TaNb6N7 (R-3)

The starting structure is that of NbN (Fm-3m), with 1/7 of the Nb replaced by Ta in one ordered arrangement.

Method
The geometry is from r2SCAN (our DFT code, 500 eV cutoff) under symmetry constraints. Values from PBEsol (our DFT code) and the machine-learned potential PET-OMat-S follow a separate relaxation.

Computing times, on virtual CPUs of a shared Intel Xeon (Granite Rapids) server
Method | k-points | One run
r2SCAN (our DFT code) | 6×6×6 | 1.7 min on 1 CPU
r2SCAN (VASP) | 6×6×6 | not given
PBEsol (our DFT code) | 6×6×6 | 67 s on 1 CPU
r2SCAN+SOC (our DFT code) | 6×6×6 | 6.1 min on 2 CPUs
PET-OMat-S | n/a | under 1 s on 1 CPU
One run is the wall time to compute the 14-atom cell from scratch, at fixed geometry with those k-points, plus any analysis of its bands, orbitals and charges, which differs between methods.

A machine-learned potential finds that this structure, once disturbed, distorts and gains at least 28 meV per atom. The density of states is a broadened average over interpolated bands, and can be 20% or more from the value at the Fermi level itself. The k-mesh alone can make changes of about 3% in the density of states, so its trend here is hardly resolved.

Properties
Property | Method and value
Formation energy (eV/atom) | r2SCAN gives −1.119, PBEsol gives −1.165, PET-OMat-S gives −0.941
Volume per atom (Å³) | r2SCAN gives 10.77, PBEsol gives 10.52, PET-OMat-S gives 11.06
Density of states within 0.4 eV of E_F (states/eV per atom) | r2SCAN gives 0.40, PBEsol gives 0.42

It has no band gap in r2SCAN, and the states at the Fermi level are mainly Nb d.

Stability
At 0 K, PET-OMat-S finds it unstable, with imaginary vibration at the zone centre (down to 67i cm⁻¹).

Structure
The crystal is trigonal (R-3). Its primitive cell in fractional coordinates:
a, b, c = 5.423, 5.423, 5.423 Å; α, β, γ = 100.26°, 100.26°, 100.26°
N 0.0554 0.6493 0.798
N 0.798 0.0554 0.6493
N 0.5 0.5 0.5
N 0.202 0.9446 0.3507
N 0.9446 0.3507 0.202
N 0.6493 0.798 0.0554
N 0.3507 0.202 0.9446
Nb 0.5894 0.1467 0.3111
Nb 0.3111 0.5894 0.1467
Nb 0.6889 0.4106 0.8533
Nb 0.4106 0.8533 0.6889
Nb 0.1467 0.3111 0.5894
Nb 0.8533 0.6889 0.4106
Ta 0 0 0